SrGa2TiO6 (R32)

SrGa2TiO6 was derived from SrAl2HfO6 (R32; itself made from LaAlO3 by substitution) by replacing Hf by Ti, then replacing Al by Ga.

VASP relaxed the cell in r2SCAN, with PBE PAW potentials (O, Ti_sv, Ga_d, Sr_sv), a 520 eV cutoff, Gaussian smearing of 0.02 eV. That geometry also served for the hybrid HSE06 (VASP). A copy was also relaxed with the machine-learned potential SevenNet-l3i5 and LAK (VASP).

Computing times, on virtual CPUs of a shared Intel Xeon server
Method | k-points | One run
r2SCAN (VASP) | 6×6×6 | 3.6 min on 1 CPU
LAK (VASP) | 6×6×6 | 3.6 min on 2 CPUs
HSE06 (VASP) | 3×3×3 | 2.6 min on 12 CPUs
SevenNet-l3i5 | n/a | under 1 s on 1 CPU
One run is the wall time to compute the 10-atom cell from scratch, at fixed geometry with those k-points, plus any analysis of its bands, orbitals and charges, which differs between methods.

A machine-learned potential finds that this structure, once disturbed, distorts and gains at least 173 meV per atom.

The crystal is trigonal (R32). Its primitive cell in extended XYZ format, in Å:
10
Lattice="2.6766 1.5454 4.4428 -2.6766 1.5454 4.4428 0 -3.0907 4.4428" pbc="T T T"
O 1.51 -0.476 4.443
O -1.167 -1.07 4.443
O -0.343 1.545 4.443
O 0.942 1.632 6.664
O -1.885 0 6.664
O 0.942 -1.632 6.664
Ga 0 0 9.923
Ga 0 0 3.406
Sr 0 0 0
Ti 0 0 6.664

Sr has 3 O at 2.33 Å; Ti has 3 O at 1.88 Å; Ga has 6 O at 1.89 to 2.10 Å.

At 0 K, SevenNet-l3i5 finds it unstable, with imaginary vibration at the zone centre (down to 327i cm⁻¹).

Property | Method and value
Band gap (eV) | r2SCAN gives 2.20, HSE06 gives 3.15, LAK gives 2.12
Formation energy (eV/atom) | r2SCAN gives −2.462, SevenNet-l3i5 gives −2.173, LAK gives −2.500
Volume per atom (Å³) | r2SCAN gives 11.03, SevenNet-l3i5 gives 11.34, LAK gives 11.32
Harmonic-mean electron mass (m_e) | r2SCAN gives 1.147, LAK gives 1.149

In r2SCAN the gap is indirect; the valence edge is mainly O p; the conduction edge is mainly Ti d.